Relaxed structures: NaZnSO4F

In NaZnSO4F, one O atom in 16 (site 2 of 2) was replaced by Cl or Se. All runs used one cell of 32 atoms, in which the atoms and the lattice relaxed.

Cl substituting for O (site 2 of 2) in NaZnSO4F (C2/c), 1 in 16, spin-polarized, relaxed in HSE06:
32
Lattice="-7.2107 -0.2152 -0.2921 0.6666 -4.135 6.4726 0.9472 4.6785 6.8127" pbc="T T T"
F -0.554 -0.604 1.689
Cl -3.429 -0.371 2.882
Zn -1.12 0.26 3.387
O -6.43 0.673 3.866
O -4.804 2.448 4.069
O -0.843 -1.657 4.39
Na -2.479 3.109 4.609
Na -5.603 -1.487 4.796
S -5.694 1.522 4.825
S -1.832 -2.611 4.936
F -1.928 1.026 5.021
O -2.882 -1.861 5.695
O -4.894 0.668 5.696
O -1.183 -3.531 5.893
O 0.56 2.559 5.905
Zn -2.606 0.02 6.509
Zn 0.891 4.433 6.646
O -4.29 3.706 6.994
O -6.105 -2.134 7.155
O -0.676 -0.297 7.259
O -2.633 1.974 7.412
Na -3.866 -2.782 7.698
S -3.768 2.73 7.985
F -3.472 -0.628 8.145
S 0.092 -1.151 8.178
O -4.826 1.843 8.518
Na -0.369 1.919 8.488
O -0.815 -2.034 8.929
O 0.721 -0.224 9.159
Zn -4.7 0.013 9.524
O -1.508 1.294 10.678
F -4.76 0.941 11.271

Cl substituting for O (site 2 of 2) in NaZnSO4F (C2/c), 1 in 16, spin-polarized, relaxed in PBEsol:
32
Lattice="-6.9851 -0.2014 -0.2248 0.5939 -4.1538 6.4524 0.8485 4.6406 6.7535" pbc="T T T"
F -0.627 -0.641 1.69
Cl -3.419 -0.385 3.006
Zn -1.132 0.236 3.386
O -6.25 0.706 3.857
O -4.583 2.469 4.134
O -0.814 -1.636 4.42
Na -2.177 3.184 4.697
S -1.858 -2.592 4.889
Na -5.453 -1.486 4.86
S -5.533 1.554 4.852
F -1.885 1.048 5.02
O -2.926 -1.844 5.659
O -1.271 -3.592 5.841
O -4.775 0.664 5.764
O 0.468 2.587 5.847
Zn -2.711 0.063 6.447
Zn 0.817 4.483 6.642
O -4.24 3.716 7.048
O -5.971 -2.258 7.171
O -0.72 -0.352 7.182
O -2.593 1.942 7.412
Na -3.665 -2.806 7.706
S -3.736 2.691 8.032
S -0.024 -1.269 8.116
F -3.448 -0.648 8.119
Na -0.362 1.816 8.356
O -4.828 1.764 8.497
O -0.999 -2.162 8.797
O 0.586 -0.401 9.188
Zn -4.611 -0.03 9.547
O -1.615 1.323 10.514
F -4.706 0.922 11.265

Cl substituting for O (site 2 of 2) in NaZnSO4F (C2/c), 1 in 16, spin-polarized, relaxed in r2SCAN:
32
Lattice="-6.9303 -0.1783 -0.2196 0.5983 -4.1529 6.4475 0.8222 4.6285 6.7442" pbc="T T T"
F -0.622 -0.636 1.695
Cl -3.424 -0.353 3.025
Zn -1.13 0.239 3.382
O -6.21 0.749 3.868
O -4.544 2.49 4.168
O -0.831 -1.668 4.402
Na -2.135 3.176 4.786
S -1.875 -2.611 4.869
Na -5.425 -1.455 4.852
S -5.499 1.581 4.868
F -1.861 1.036 5.022
O -2.921 -1.862 5.646
O -1.291 -3.62 5.805
O -4.755 0.684 5.774
O 0.457 2.589 5.854
Zn -2.7 0.06 6.435
Zn 0.786 4.518 6.654
O -4.21 3.728 7.036
O -5.931 -2.256 7.153
O -0.704 -0.36 7.168
O -2.572 1.964 7.387
Na -3.623 -2.786 7.698
S -3.713 2.699 8.002
S -0.019 -1.276 8.1
F -3.422 -0.634 8.11
Na -0.34 1.8 8.337
O -4.792 1.778 8.471
O -0.992 -2.158 8.776
O 0.611 -0.425 9.157
Zn -4.537 -0.004 9.562
O -1.662 1.301 10.489
F -4.692 0.951 11.261

Se substituting for O (site 2 of 2) in NaZnSO4F (C2/c), 1 in 16, relaxed in HSE06:
32
Lattice="-7.6079 0.2363 -0.3737 1.0672 -4.4053 6.6132 0.758 4.2678 6.5436" pbc="T T T"
F -0.455 -0.572 1.589
Se -3.792 -0.299 2.914
Zn -1.312 0.08 3.281
O -7.024 1 3.548
O -5.305 2.656 3.89
O -0.895 -1.916 4.191
Na -6.163 -1.164 4.61
S -6.336 1.825 4.568
Na -2.918 2.874 4.649
S -1.892 -2.805 4.844
F -2.125 0.765 5.005
O -5.7 0.95 5.543
O 0.299 2.473 5.623
O -2.722 -2.003 5.777
Zn -2.294 -0.195 6.689
O -4.105 3.36 6.771
O -6.45 -2.135 6.988
O -0.455 -0.588 7.367
Na -4.1 -2.953 7.52
O -2.445 1.744 7.497
S -3.581 2.585 7.893
F -3.542 -0.841 8.033
Na 0.684 1.497 7.967
S 0.319 -1.511 8.234
O -4.675 1.758 8.478
O -0.576 -2.32 9.059
O 1.17 -0.655 9.074
Zn -4.576 -0.025 9.488
O -1.962 0.753 10.434
F -5.03 0.891 11.191
O -0.419 0.436 12.198
Zn 1.328 -0.001 12.927

Se substituting for O (site 2 of 2) in NaZnSO4F (C2/c), 1 in 16, relaxed in PBEsol:
32
Lattice="-7.4002 0.2259 -0.3309 0.996 -4.4446 6.6009 0.7092 4.2492 6.4929" pbc="T T T"
F -0.431 -0.595 1.575
Se -3.716 -0.344 2.983
Zn -1.303 0.067 3.25
O -6.848 0.987 3.509
O -5.121 2.655 3.893
O -0.886 -1.945 4.18
S -6.186 1.829 4.558
Na -2.781 2.872 4.637
Na -6.035 -1.183 4.72
S -1.915 -2.822 4.827
F -2.104 0.757 4.999
O 0.205 2.503 5.53
O -5.574 0.955 5.567
O -2.786 -2.002 5.731
Zn 0.534 -4.29 6.379
Zn -2.294 -0.234 6.65
O -4.012 3.309 6.733
O -6.239 -2.228 7.046
O -0.452 -0.663 7.258
O -2.337 1.684 7.5
Na -3.991 -3.026 7.589
Na 0.523 1.45 7.94
S -3.505 2.524 7.873
F -3.462 -0.897 8.04
S 0.268 -1.577 8.207
O -4.614 1.676 8.437
O -0.689 -2.385 8.989
O 1.071 -0.701 9.094
Zn -4.441 -0.049 9.505
O -2.014 0.687 10.345
F -4.914 0.859 11.19
O -0.517 0.402 12.187

Se substituting for O (site 2 of 2) in NaZnSO4F (C2/c), 1 in 16, relaxed in r2SCAN:
32
Lattice="-7.2833 0.2137 -0.2442 0.8986 -4.4242 6.5474 0.6306 4.2774 6.4739" pbc="T T T"
F -0.445 -0.59 1.591
Se -3.723 -0.34 2.982
Zn -1.322 0.131 3.213
O -6.758 0.982 3.613
O -5.041 2.652 3.963
O -0.973 -2.009 4.148
S -6.075 1.817 4.642
Na -2.745 2.85 4.725
S -1.991 -2.858 4.814
Na -6.031 -1.175 4.784
F -2.079 0.747 4.988
O -5.444 0.937 5.623
O 0.21 2.485 5.556
O -2.832 -2.034 5.726
Zn -2.375 -0.209 6.619
O -4.144 3.391 6.742
O -6.234 -2.204 7.091
O -0.525 -0.609 7.232
O -2.438 1.78 7.41
Na -4.028 -2.954 7.609
S -3.6 2.588 7.843
Na 0.378 1.483 7.931
F -3.488 -0.841 8.04
S 0.187 -1.531 8.172
O -4.659 1.712 8.427
O -0.784 -2.328 8.939
O 0.997 -0.689 9.063
Zn -4.338 0.035 9.573
O -2.194 0.685 10.326
F -4.974 0.907 11.216
O -0.676 0.384 12.132
Zn 1.114 -0.026 12.808
